Relaxed structures: KCd2F5

One point defect at a time was put into KCd2F5: F vacancy (3-fold site); Cd vacancy; H interstitial. The perfect cell has 32 atoms. Its lattice was held, and the atoms relaxed.

KCd2F5 (Immm), relaxed in r2SCAN:
{"group": "Immm", "cell": {"a": 3.482, "b": 5.677, "c": 11.808}, "sites": [["Cd", "4j", 0, 0.5, 0.1838], ["F", "2d", 0, 0.5, 0], ["F", "8l", 0, 0.2615, 0.3407], ["K", "2a", 0, 0, 0]]}

KCd2F5 (Immm), relaxed in r2SCAN+rVV10:
{"group": "Immm", "cell": {"a": 3.447, "b": 5.658, "c": 11.728}, "sites": [["Cd", "4j", 0, 0.5, 0.1841], ["F", "2d", 0, 0.5, 0], ["F", "8l", 0, 0.2631, 0.3419], ["K", "2a", 0, 0, 0]]}

A neutral F vacancy (3-fold site) in KCd2F5 (Immm), 32-atom cell, relaxed in r2SCAN:
31
Lattice="3.4817 5.6774 0 -3.4817 5.6774 0 -3.4817 0 11.8083" pbc="T T T"
K 0.053 5.718 0.083
K 3.429 5.718 0.083
F 1.741 4.354 1.843
F -1.741 7.082 1.836
F -1.741 4.376 1.886
F 1.741 7.06 1.857
Cd -0.004 2.873 2.16
Cd 0.004 8.551 2.16
Cd -1.741 5.7 3.739
Cd 1.741 5.692 3.703
F -3.488 4.205 4.011
F 0.006 4.205 4.011
F -3.472 7.178 4.004
F -0.009 7.178 4.004
K -1.741 2.841 5.859
F -1.741 5.617 5.915
F 1.741 5.698 5.853
K -1.741 8.501 5.901
F -3.543 4.177 7.847
F 0.062 4.177 7.847
F -3.482 7.145 7.757
F 0.001 7.145 7.757
Cd -5.223 5.679 8.017
Cd -1.741 5.637 8.099
Cd -3.459 2.752 9.631
Cd -3.504 8.429 9.631
F -1.741 4.245 9.937
F -5.223 6.814 10.021
F -1.741 6.974 9.984
F -3.587 2.978 11.783
F -3.377 8.656 11.783

A neutral F vacancy (3-fold site) in KCd2F5 (Immm), 32-atom cell, relaxed in PBEsol:
31
Lattice="3.4918 5.6619 0 -3.4918 5.6619 0 -3.4918 0 11.7966" pbc="T T T"
K 0.052 5.679 0.095
K 3.44 5.679 0.095
F 1.746 4.326 1.816
F 1.746 7.029 1.834
F -1.746 7.054 1.821
F -1.746 4.352 1.887
Cd -0.003 2.851 2.155
Cd 0.003 8.512 2.155
Cd -1.746 5.672 3.74
Cd 1.746 5.658 3.663
F -3.501 4.176 4.003
F 0.009 4.176 4.003
F -3.479 7.139 4.003
F -0.012 7.139 4.003
K -1.746 2.812 5.76
F 1.746 5.639 5.813
F -1.746 5.494 5.932
K -1.746 8.516 5.904
F -3.478 7.186 7.702
F -0.014 7.186 7.702
F -3.626 4.228 7.98
F 0.135 4.228 7.98
Cd -5.238 5.766 7.958
Cd -1.746 5.631 8.103
Cd -3.415 2.716 9.634
Cd -3.569 8.378 9.634
F -1.746 7.018 9.94
F -1.746 4.265 9.963
F -5.238 6.726 10.031
F -3.616 2.989 11.76
F -3.367 8.651 11.76

A neutral F vacancy (3-fold site) in KCd2F5 (Immm), 32-atom cell, relaxed in r2SCAN+rVV10:
31
Lattice="3.4472 5.6582 0 -3.4472 5.6582 0 -3.4472 0 11.7283" pbc="T T T"
K -0.049 0.047 0.072
K 0.049 5.705 0.072
F 1.724 4.35 1.831
F 1.724 7.029 1.84
F -1.724 7.054 1.815
F -1.724 4.374 1.861
Cd -0.005 2.867 2.149
Cd 0.005 8.525 2.149
Cd -1.724 5.684 3.708
Cd 1.724 5.676 3.695
F -3.451 4.185 4
F 0.004 4.185 4
F -3.441 7.166 3.988
F -0.006 7.166 3.988
F -1.724 0.021 5.839
K -1.724 2.822 5.848
F -1.724 5.641 5.867
K -1.724 8.467 5.857
F -3.471 4.132 7.724
F 0.024 4.132 7.724
F -3.459 7.106 7.714
F 0.011 7.106 7.714
Cd -5.171 5.61 8.004
Cd -1.724 5.618 8.041
Cd -3.45 2.763 9.554
Cd -3.445 8.421 9.554
F -1.724 4.234 9.872
F -1.724 6.926 9.937
F -5.171 6.826 9.964
F -3.553 2.972 11.704
F -3.341 8.63 11.704

A neutral Cd vacancy in KCd2F5 (Immm), 32-atom cell, spin-polarized, relaxed in r2SCAN:
{"group": "Fmm2", "cell": {"a": 6.963, "b": 11.355, "c": 23.617}, "sites": [["Cd", "4a", 0, 0, 0.1554], ["Cd", "4a", 0, 0, 0.6582], ["Cd", "4a", 0, 0, 0.8407], ["Cd", "8b", 0.25, 0.25, 0.0917], ["Cd", "8b", 0.25, 0.25, 0.4087], ["F", "4a", 0, 0, 0.2445], ["F", "4a", 0, 0, 0.7489], ["F", "8b", 0.25, 0.25, 0.0004], ["F", "8c", 0, 0.1156, 0.9244], ["F", "8c", 0, 0.1199, 0.5792], ["F", "8c", 0, 0.1201, 0.0783], ["F", "8c", 0, 0.1328, 0.4208], ["F", "16e", 0.207, 0.1405, 0.8296], ["F", "16e", 0.25, 0.1286, 0.6684], ["K", "8c", 0, 0.2188, 0.261], ["K", "8d", 0.2468, 0, 0.4949]]}

A neutral Cd vacancy in KCd2F5 (Immm), 32-atom cell, spin-polarized, relaxed in PBEsol:
{"group": "Fmm2", "cell": {"a": 6.984, "b": 11.324, "c": 23.593}, "sites": [["Cd", "4a", 0, 0, 0.1547], ["Cd", "4a", 0, 0, 0.6582], ["Cd", "4a", 0, 0, 0.8406], ["Cd", "8b", 0.25, 0.25, 0.0916], ["Cd", "8b", 0.25, 0.25, 0.4088], ["F", "4a", 0, 0, 0.2432], ["F", "4a", 0, 0, 0.7486], ["F", "8b", 0.25, 0.25, 0.0004], ["F", "8c", 0, 0.1154, 0.9251], ["F", "8c", 0, 0.1201, 0.5788], ["F", "8c", 0, 0.1202, 0.0777], ["F", "8c", 0, 0.1331, 0.4204], ["F", "16e", 0.2066, 0.1406, 0.8301], ["F", "16e", 0.2494, 0.1283, 0.6676], ["K", "8c", 0, 0.2145, 0.2636], ["K", "8d", 0.2479, 0, 0.4947]]}

A neutral Cd vacancy in KCd2F5 (Immm), 32-atom cell, spin-polarized, relaxed in r2SCAN+rVV10:
{"group": "Fmm2", "cell": {"a": 6.894, "b": 11.316, "c": 23.457}, "sites": [["Cd", "4a", 0, 0, 0.1562], ["Cd", "4a", 0, 0, 0.658], ["Cd", "4a", 0, 0, 0.8407], ["Cd", "8b", 0.25, 0.25, 0.0919], ["Cd", "8b", 0.25, 0.25, 0.4084], ["F", "4a", 0, 0, 0.2459], ["F", "4a", 0, 0, 0.7488], ["F", "8b", 0.25, 0.25, 0.0005], ["F", "8c", 0, 0.1152, 0.9245], ["F", "8c", 0, 0.119, 0.5787], ["F", "8c", 0, 0.1191, 0.0783], ["F", "8c", 0, 0.1312, 0.421], ["F", "16e", 0.2088, 0.1405, 0.8289], ["F", "16e", 0.2498, 0.1298, 0.6694], ["K", "8c", 0, 0.2213, 0.2594], ["K", "8d", 0.2462, 0, 0.4949]]}

A neutral H interstitial in KCd2F5 (Immm), 32-atom cell, relaxed in r2SCAN:
33
Lattice="3.4817 5.6774 0 -3.4817 5.6774 0 -3.4817 0 11.8083" pbc="T T T"
F -0.026 2.922 0.045
K -0.041 5.649 0.13
F -0.011 8.526 0.106
K -0.038 11.316 0.058
F 1.694 4.282 1.892
F -1.805 7.003 1.945
F 1.701 6.999 1.868
F -1.797 4.295 1.956
Cd -0.058 2.802 2.219
Cd -0.051 8.486 2.254
Cd 1.683 5.633 3.679
Cd -1.811 5.639 3.763
F -3.581 4.164 4.138
F -0.03 4.154 4.101
F -3.6 7.103 4.115
F -0.013 7.113 4.085
K -1.777 2.844 5.908
F -1.781 5.703 5.934
K -1.666 8.337 5.892
F 1.431 5.582 5.977
H 0.636 4.997 6.473
F 0.1 4.308 7.285
F -3.524 4.187 7.769
F 0.093 7.098 7.846
F -3.481 7.266 7.785
Cd -1.746 5.689 8.115
Cd -5.077 5.745 8.328
Cd -3.457 2.818 9.683
F -1.621 4.238 9.817
Cd -3.427 8.426 9.761
F -5.267 4.272 9.982
F -1.705 6.95 10.022
F -5.207 7.001 10.168

A neutral H interstitial in KCd2F5 (Immm), 32-atom cell, relaxed in PBEsol:
33
Lattice="3.4918 5.6619 0 -3.4918 5.6619 0 -3.4918 0 11.7966" pbc="T T T"
F -0.024 2.954 0.04
K 3.44 5.608 0.057
F -0.018 8.518 0.122
K -0.062 5.638 0.162
F 1.698 4.273 1.896
F -1.813 6.99 1.94
F 1.704 6.986 1.864
F -1.805 4.287 1.957
Cd -0.06 2.798 2.217
Cd -0.052 8.468 2.267
Cd 1.688 5.623 3.679
Cd -1.82 5.63 3.758
F -3.589 4.158 4.139
F -0.035 4.155 4.095
F -3.611 7.092 4.102
F -0.017 7.098 4.083
K -1.774 2.835 5.892
F -1.802 5.715 5.929
K -1.664 8.318 5.882
F 1.46 5.6 5.974
H 0.621 4.985 6.46
F 0.088 4.289 7.219
F -3.528 4.172 7.766
F -3.484 7.251 7.796
F 0.097 7.066 7.858
Cd -1.751 5.671 8.105
Cd -5.082 5.728 8.313
Cd -3.46 2.803 9.675
F -1.6 4.195 9.767
Cd -3.43 8.364 9.775
F -5.295 4.234 9.937
F -1.7 6.905 10.028
F -5.223 6.956 10.174

A neutral H interstitial in KCd2F5 (Immm), 32-atom cell, relaxed in r2SCAN+rVV10:
33
Lattice="3.4472 5.6582 0 -3.4472 5.6582 0 -3.4472 0 11.7283" pbc="T T T"
F -0.027 2.888 0.047
K -0.025 5.628 0.103
F -0.005 8.495 0.086
K -0.03 11.284 0.06
F 1.69 6.964 1.836
F -1.771 4.285 1.927
F 1.682 4.27 1.855
F -1.78 6.966 1.916
Cd -0.052 2.788 2.21
Cd -0.044 8.453 2.228
Cd 1.671 5.608 3.639
Cd -1.786 5.615 3.732
F -3.544 4.14 4.119
F -0.019 4.123 4.091
F -3.561 7.078 4.108
F -0.004 7.092 4.066
K -1.765 2.841 5.874
F 1.4 5.55 5.937
F -1.741 5.661 5.895
K -1.661 8.302 5.854
H 0.629 4.993 6.42
F 0.1 4.283 7.31
F -3.498 4.166 7.702
F -3.457 7.237 7.703
F 0.089 7.087 7.772
Cd -1.733 5.668 8.069
Cd -5.036 5.724 8.283
Cd -3.432 2.811 9.614
Cd -3.404 8.431 9.661
F -1.635 4.257 9.802
F -5.206 4.281 9.956
F -1.703 6.94 9.952
F -5.155 6.991 10.102
